Relaxed structures: WGeSi

The amount of Sb in WGeSi was varied, by putting it in place of one Ge atom in cells of 27 and 15 atoms. In each cell the atoms and the lattice relaxed.

Sb substituting for Ge in WGeSi (I4mm), 11.1% Sb, relaxed in PBEsol (GPAW):
{"group": "I4mm", "cell": {"a": 9.818, "c": 8.092}, "sites": [["Ge", "8c", 0.1669, 0.1669, 0.4989], ["Ge", "8d", 0, 0.3345, 0.9985], ["Sb", "2a", 0, 0, 0.0019], ["Si", "2a", 0, 0, 0.6637], ["Si", "8c", 0.1703, 0.1703, 0.1752], ["Si", "8d", 0, 0.3339, 0.6706], ["W", "2a", 0, 0, 0.3348], ["W", "8c", 0.1678, 0.1678, 0.8275], ["W", "8d", 0, 0.3335, 0.3292]]}

Sb substituting for Ge in WGeSi (I4mm), 20% Sb, relaxed in PBEsol (GPAW):
{"group": "I4", "cell": {"a": 7.348, "c": 8.141}, "sites": [["Ge", "8c", 0.099, 0.7, 0.3652], ["Sb", "2a", 0, 0, 0.8676], ["Si", "2a", 0, 0, 0.5303], ["Si", "8c", 0.1038, 0.6933, 0.0415], ["W", "2a", 0, 0, 0.2009], ["W", "8c", 0.1021, 0.697, 0.6936]]}
